Relaxed structures: Na2BiSbTe4

In Na2BiSbTe4, one Sb atom in 4 was replaced by Si, Ti or Pb. All runs used one cell of 32 atoms, in which the atoms and the lattice relaxed.

Na2BiSbTe4 (P2/m), relaxed in r2SCAN+rVV10:
{"group": "P2/m", "cell": {"a": 7.647, "b": 4.416, "c": 7.93, "beta": 108.73}, "sites": [["Bi", "1f", 0, 0.5, 0.5], ["Na", "1a", 0, 0, 0], ["Na", "1e", 0.5, 0.5, 0], ["Sb", "1g", 0.5, 0, 0.5], ["Te", "2m", 0.2511, 0, 0.7388], ["Te", "2n", 0.2599, 0.5, 0.2642]]}

Si substituting for Sb in Na2BiSbTe4 (P2/m), 1 in 4, spin-polarized, relaxed in r2SCAN:
{"group": "C2/m", "cell": {"a": 15.27, "b": 17.619, "c": 9.136, "beta": 123.87}, "sites": [["Bi", "8j", 0.2482, 0.1238, 0.5013], ["Na", "2a", 0, 0, 0], ["Na", "2b", 0, 0.5, 0], ["Na", "4g", 0, 0.2447, 0], ["Na", "8j", 0.2481, 0.3745, 0.9985], ["Sb", "2d", 0, 0.5, 0.5], ["Sb", "4h", 0, 0.2475, 0.5], ["Si", "2c", 0, 0, 0.5], ["Te", "4i", 0.2264, 0, 0.724], ["Te", "4i", 0.2434, 0.5, 0.7372], ["Te", "8j", 0.0008, 0.1166, 0.2782], ["Te", "8j", 0.0037, 0.3747, 0.2647], ["Te", "8j", 0.2442, 0.2506, 0.7376]]}

Si substituting for Sb in Na2BiSbTe4 (P2/m), 1 in 4, spin-polarized, relaxed in PBEsol:
{"group": "C2/m", "cell": {"a": 15.092, "b": 17.412, "c": 9.058, "beta": 123.67}, "sites": [["Bi", "8j", 0.2477, 0.1236, 0.5007], ["Na", "2a", 0, 0, 0], ["Na", "2b", 0, 0.5, 0], ["Na", "4g", 0, 0.2433, 0], ["Na", "8j", 0.2475, 0.3743, 0.9983], ["Sb", "2d", 0, 0.5, 0.5], ["Sb", "4h", 0, 0.2472, 0.5], ["Si", "2c", 0, 0, 0.5], ["Te", "4i", 0.2253, 0, 0.724], ["Te", "4i", 0.2429, 0.5, 0.7374], ["Te", "8j", 0, 0.115, 0.2784], ["Te", "8j", 0.0041, 0.3742, 0.2662], ["Te", "8j", 0.2438, 0.2508, 0.7373]]}

Si substituting for Sb in Na2BiSbTe4 (P2/m), 1 in 4, spin-polarized, relaxed in r2SCAN+rVV10:
{"group": "C2/m", "cell": {"a": 15.176, "b": 17.509, "c": 9.059, "beta": 123.95}, "sites": [["Bi", "8j", 0.2481, 0.1238, 0.5011], ["Na", "2a", 0, 0, 0], ["Na", "2b", 0, 0.5, 0], ["Na", "4g", 0, 0.2436, 0], ["Na", "8j", 0.2481, 0.3745, 0.9985], ["Sb", "2d", 0, 0.5, 0.5], ["Sb", "4h", 0, 0.2478, 0.5], ["Si", "2c", 0, 0, 0.5], ["Te", "4i", 0.2274, 0, 0.7263], ["Te", "4i", 0.2441, 0.5, 0.7396], ["Te", "8j", 0.0001, 0.1166, 0.276], ["Te", "8j", 0.0031, 0.3746, 0.2624], ["Te", "8j", 0.245, 0.2506, 0.74]]}

Ti substituting for Sb in Na2BiSbTe4 (P2/m), 1 in 4, spin-polarized, relaxed in r2SCAN:
{"group": "C2/m", "cell": {"a": 15.302, "b": 17.682, "c": 9.108, "beta": 124.02}, "sites": [["Bi", "8j", 0.2497, 0.3752, 0.4988], ["Na", "2a", 0, 0, 0], ["Na", "2b", 0, 0.5, 0], ["Na", "4g", 0, 0.2412, 0], ["Na", "8j", 0.2497, 0.3753, 0.0007], ["Sb", "2d", 0, 0.5, 0.5], ["Sb", "4h", 0, 0.2485, 0.5], ["Te", "4i", 0.2277, 0, 0.7216], ["Te", "4i", 0.2436, 0.5, 0.7382], ["Te", "8j", 0.0024, 0.1183, 0.2797], ["Te", "8j", 0.0033, 0.375, 0.2632], ["Te", "8j", 0.2439, 0.2503, 0.7382], ["Ti", "2c", 0, 0, 0.5]]}

Ti substituting for Sb in Na2BiSbTe4 (P2/m), 1 in 4, spin-polarized, relaxed in PBEsol:
{"group": "C2/m", "cell": {"a": 15.124, "b": 17.494, "c": 9.02, "beta": 123.88}, "sites": [["Bi", "8j", 0.2497, 0.1248, 0.5009], ["Na", "2a", 0, 0, 0], ["Na", "2b", 0, 0.5, 0], ["Na", "4g", 0, 0.2393, 0], ["Na", "8j", 0.2497, 0.3754, 0.0008], ["Sb", "2d", 0, 0.5, 0.5], ["Sb", "4h", 0, 0.2498, 0.5], ["Te", "4i", 0.2257, 0, 0.7202], ["Te", "4i", 0.2434, 0.5, 0.7382], ["Te", "8j", 0.0021, 0.1168, 0.2826], ["Te", "8j", 0.0031, 0.3747, 0.2634], ["Te", "8j", 0.2437, 0.2503, 0.7384], ["Ti", "2c", 0, 0, 0.5]]}

Ti substituting for Sb in Na2BiSbTe4 (P2/m), 1 in 4, spin-polarized, relaxed in r2SCAN+rVV10:
{"group": "C2/m", "cell": {"a": 15.21, "b": 17.575, "c": 9.03, "beta": 124.13}, "sites": [["Bi", "8j", 0.2496, 0.3751, 0.4988], ["Na", "2a", 0, 0, 0], ["Na", "2b", 0, 0.5, 0], ["Na", "4g", 0, 0.2406, 0], ["Na", "8j", 0.2499, 0.3754, 0.0009], ["Sb", "2d", 0, 0.5, 0.5], ["Sb", "4h", 0, 0.2489, 0.5], ["Te", "4i", 0.2287, 0, 0.724], ["Te", "4i", 0.2443, 0.5, 0.7405], ["Te", "8j", 0.0018, 0.1183, 0.2776], ["Te", "8j", 0.0024, 0.3748, 0.2606], ["Te", "8j", 0.2447, 0.2502, 0.7407], ["Ti", "2c", 0, 0, 0.5]]}

Pb substituting for Sb in Na2BiSbTe4 (P2/m), 1 in 4, relaxed in r2SCAN:
{"group": "C2/m", "cell": {"a": 15.394, "b": 17.775, "c": 9.169, "beta": 123.93}, "sites": [["Bi", "8j", 0.2492, 0.1251, 0.4997], ["Na", "2a", 0, 0, 0], ["Na", "2b", 0, 0.5, 0], ["Na", "4g", 0, 0.2535, 0], ["Na", "8j", 0.2484, 0.1241, 0.9976], ["Pb", "2c", 0, 0, 0.5], ["Sb", "2d", 0, 0.5, 0.5], ["Sb", "4h", 0, 0.2489, 0.5], ["Te", "4i", 0.242, 0.5, 0.7358], ["Te", "4i", 0.2469, 0.5, 0.2575], ["Te", "8j", 0.0021, 0.3742, 0.2698], ["Te", "8j", 0.0048, 0.1304, 0.2583], ["Te", "8j", 0.2411, 0.2493, 0.735]]}

Pb substituting for Sb in Na2BiSbTe4 (P2/m), 1 in 4, relaxed in PBEsol:
{"group": "C2/m", "cell": {"a": 15.211, "b": 17.569, "c": 9.093, "beta": 123.78}, "sites": [["Bi", "8j", 0.25, 0.1253, 0.5005], ["Na", "2a", 0, 0, 0], ["Na", "2b", 0, 0.5, 0], ["Na", "4g", 0, 0.2538, 0], ["Na", "8j", 0.2481, 0.124, 0.9972], ["Pb", "2c", 0, 0, 0.5], ["Sb", "2d", 0, 0.5, 0.5], ["Sb", "4h", 0, 0.2486, 0.5], ["Te", "4i", 0.2416, 0.5, 0.7349], ["Te", "4i", 0.2475, 0.5, 0.2574], ["Te", "8j", 0.0019, 0.3742, 0.2698], ["Te", "8j", 0.0048, 0.1301, 0.2588], ["Te", "8j", 0.2413, 0.2498, 0.7354]]}

Pb substituting for Sb in Na2BiSbTe4 (P2/m), 1 in 4, relaxed in r2SCAN+rVV10:
{"group": "C2/m", "cell": {"a": 15.292, "b": 17.66, "c": 9.089, "beta": 124.0}, "sites": [["Bi", "8j", 0.2494, 0.1251, 0.5], ["Na", "2a", 0, 0, 0], ["Na", "2b", 0, 0.5, 0], ["Na", "4g", 0, 0.2539, 0], ["Na", "8j", 0.2483, 0.1241, 0.9975], ["Pb", "2c", 0, 0, 0.5], ["Sb", "2d", 0, 0.5, 0.5], ["Sb", "4h", 0, 0.2488, 0.5], ["Te", "4i", 0.2429, 0.5, 0.7378], ["Te", "4i", 0.2466, 0.5, 0.2552], ["Te", "8j", 0.0014, 0.3743, 0.2673], ["Te", "8j", 0.0039, 0.1302, 0.256], ["Te", "8j", 0.242, 0.2495, 0.7376]]}
